Relaxed structures: MgTi2C

In MgTi2C, every Ti atom was replaced by Mn, Nb or Hf. Each began in the structure of MgTi2C, and the atoms and the lattice relaxed within its symmetry.

MgTi2C (R3m), relaxed in PBEsol (our DFT code):
{"group": "R3m", "cell": {"a": 3.075, "c": 22.202}, "sites": [["C", "3a", 0, 0, 0.8334], ["Mg", "3a", 0, 0, 0], ["Ti", "3a", 0, 0, 0.2167], ["Ti", "3a", 0, 0, 0.4502]]}

MgTi2C (R3m), relaxed in r2SCAN+rVV10 (our DFT code):
{"group": "R3m", "cell": {"a": 3.088, "c": 22.327}, "sites": [["C", "3a", 0, 0, 0.8334], ["Mg", "3a", 0, 0, 0.0001], ["Ti", "3a", 0, 0, 0.2169], ["Ti", "3a", 0, 0, 0.45]]}

MgTi2C (R3m), relaxed in HSE06 (our DFT code):
{"group": "R3m", "cell": {"a": 3.076, "c": 22.363}, "sites": [["C", "3a", 0, 0, 0.1667], ["Mg", "3a", 0, 0, 0], ["Ti", "3a", 0, 0, 0.5495], ["Ti", "3a", 0, 0, 0.7835]]}

MgTi2C (R3m), relaxed in HISS (our DFT code):
{"group": "R3m", "cell": {"a": 3.062, "c": 22.359}, "sites": [["C", "3a", 0, 0, 0.8333], ["Mg", "3a", 0, 0, 0.0001], ["Ti", "3a", 0, 0, 0.2164], ["Ti", "3a", 0, 0, 0.4505]]}

MgTi2C (R3m), relaxed in WC (SIESTA):
{"group": "R3m", "cell": {"a": 3.08, "c": 22.248}, "sites": [["C", "3a", 0, 0, 0.1666], ["Mg", "3a", 0, 0, 0], ["Ti", "3a", 0, 0, 0.55], ["Ti", "3a", 0, 0, 0.7831]]}

MgMn2C (R3m), spin-polarized, relaxed in PBEsol (our DFT code):
{"group": "R3m", "cell": {"a": 2.899, "c": 19.539}, "sites": [["C", "3a", 0, 0, 0.8338], ["Mg", "3a", 0, 0, 0.9995], ["Mn", "3a", 0, 0, 0.2172], ["Mn", "3a", 0, 0, 0.4499]]}

MgMn2C (R3m), spin-polarized, relaxed in r2SCAN+rVV10 (our DFT code):
{"group": "R3m", "cell": {"a": 2.922, "c": 20.176}, "sites": [["C", "3a", 0, 0, 0.1662], ["Mg", "3a", 0, 0, 0.0004], ["Mn", "3a", 0, 0, 0.5513], ["Mn", "3a", 0, 0, 0.7818]]}

MgMn2C (R3m), spin-polarized, relaxed in HISS (our DFT code) (doubtful):
{"group": "R3m", "cell": {"a": 3.116, "c": 22.428}, "sites": [["C", "3a", 0, 0, 0.166], ["Mg", "3a", 0, 0, 0.9997], ["Mn", "3a", 0, 0, 0.5521], ["Mn", "3a", 0, 0, 0.7819]]}

MgMn2C (R3m), spin-polarized, relaxed in WC (SIESTA):
{"group": "R3m", "cell": {"a": 2.923, "c": 19.582}, "sites": [["C", "3a", 0, 0, 0.8337], ["Mg", "3a", 0, 0, 0.9996], ["Mn", "3a", 0, 0, 0.2174], ["Mn", "3a", 0, 0, 0.4497]]}

MgNb2C (R3m), relaxed in PBEsol (our DFT code):
{"group": "R3m", "cell": {"a": 3.129, "c": 22.272}, "sites": [["C", "3a", 0, 0, 0.1668], ["Mg", "3a", 0, 0, 0.9997], ["Nb", "3a", 0, 0, 0.5533], ["Nb", "3a", 0, 0, 0.7799]]}

MgNb2C (R3m), relaxed in r2SCAN+rVV10 (our DFT code):
{"group": "R3m", "cell": {"a": 3.137, "c": 22.43}, "sites": [["C", "3a", 0, 0, 0.8331], ["Mg", "3a", 0, 0, 0.0004], ["Nb", "3a", 0, 0, 0.2205], ["Nb", "3a", 0, 0, 0.4463]]}

MgNb2C (R3m), relaxed in HISS (our DFT code):
{"group": "R3m", "cell": {"a": 3.113, "c": 22.442}, "sites": [["C", "3a", 0, 0, 0.1669], ["Mg", "3a", 0, 0, 0.9996], ["Nb", "3a", 0, 0, 0.5533], ["Nb", "3a", 0, 0, 0.7799]]}

MgNb2C (R3m), relaxed in WC (SIESTA):
{"group": "R3m", "cell": {"a": 3.133, "c": 22.364}, "sites": [["C", "3a", 0, 0, 0.8332], ["Mg", "3a", 0, 0, 0.0003], ["Nb", "3a", 0, 0, 0.2202], ["Nb", "3a", 0, 0, 0.4466]]}

MgHf2C (R3m), relaxed in PBEsol (our DFT code):
{"group": "R3m", "cell": {"a": 3.257, "c": 23.315}, "sites": [["C", "3a", 0, 0, 0.1669], ["Hf", "3a", 0, 0, 0.5522], ["Hf", "3a", 0, 0, 0.7807], ["Mg", "3a", 0, 0, 0.9999]]}

MgHf2C (R3m), relaxed in r2SCAN+rVV10 (our DFT code):
{"group": "R3m", "cell": {"a": 3.27, "c": 23.427}, "sites": [["C", "3a", 0, 0, 0.8331], ["Hf", "3a", 0, 0, 0.2193], ["Hf", "3a", 0, 0, 0.4476], ["Mg", "3a", 0, 0, 0.0002]]}

MgHf2C (R3m), relaxed in HSE06 (our DFT code):
{"group": "R3m", "cell": {"a": 3.282, "c": 23.576}, "sites": [["C", "3a", 0, 0, 0.1669], ["Hf", "3a", 0, 0, 0.5518], ["Hf", "3a", 0, 0, 0.7811], ["Mg", "3a", 0, 0, 0.9999]]}

MgHf2C (R3m), relaxed in HISS (our DFT code):
{"group": "R3m", "cell": {"a": 3.275, "c": 23.586}, "sites": [["C", "3a", 0, 0, 0.8331], ["Hf", "3a", 0, 0, 0.2187], ["Hf", "3a", 0, 0, 0.4483], ["Mg", "3a", 0, 0, 0.0001]]}

MgHf2C (R3m), relaxed in WC (SIESTA):
{"group": "R3m", "cell": {"a": 3.258, "c": 23.339}, "sites": [["C", "3a", 0, 0, 0.8331], ["Hf", "3a", 0, 0, 0.2193], ["Hf", "3a", 0, 0, 0.4477], ["Mg", "3a", 0, 0, 0.0002]]}

MgHf2C (R3m), held on the lattice of MgTi2C, relaxed in r2SCAN (our DFT code):
{"group": "R3m", "cell": {"a": 3.094, "c": 22.387}, "sites": [["C", "3a", 0, 0, 0.8332], ["Hf", "3a", 0, 0, 0.2229], ["Hf", "3a", 0, 0, 0.4441], ["Mg", "3a", 0, 0, 0.0001]]}

MgHf2C (R3m), held on the lattice of MgTi2C, relaxed in PBEsol (our DFT code):
{"group": "R3m", "cell": {"a": 3.075, "c": 22.201}, "sites": [["C", "3a", 0, 0, 0.1668], ["Hf", "3a", 0, 0, 0.5562], ["Hf", "3a", 0, 0, 0.7767], ["Mg", "3a", 0, 0, 0]]}

MgHf2C (R3m), held on the lattice of MgTi2C, relaxed in r2SCAN+rVV10 (our DFT code):
{"group": "R3m", "cell": {"a": 3.088, "c": 22.328}, "sites": [["C", "3a", 0, 0, 0.8332], ["Hf", "3a", 0, 0, 0.223], ["Hf", "3a", 0, 0, 0.444], ["Mg", "3a", 0, 0, 0.0001]]}

MgHf2C (R3m), held on the lattice of MgTi2C, relaxed in HISS (our DFT code):
{"group": "R3m", "cell": {"a": 3.063, "c": 22.361}, "sites": [["C", "3a", 0, 0, 0.1668], ["Hf", "3a", 0, 0, 0.5556], ["Hf", "3a", 0, 0, 0.7773], ["Mg", "3a", 0, 0, 0]]}

MgHf2C (R3m), held on the lattice of MgTi2C, relaxed in WC (SIESTA):
{"group": "R3m", "cell": {"a": 3.08, "c": 22.251}, "sites": [["C", "3a", 0, 0, 0.1668], ["Hf", "3a", 0, 0, 0.5562], ["Hf", "3a", 0, 0, 0.7768], ["Mg", "3a", 0, 0, 0]]}
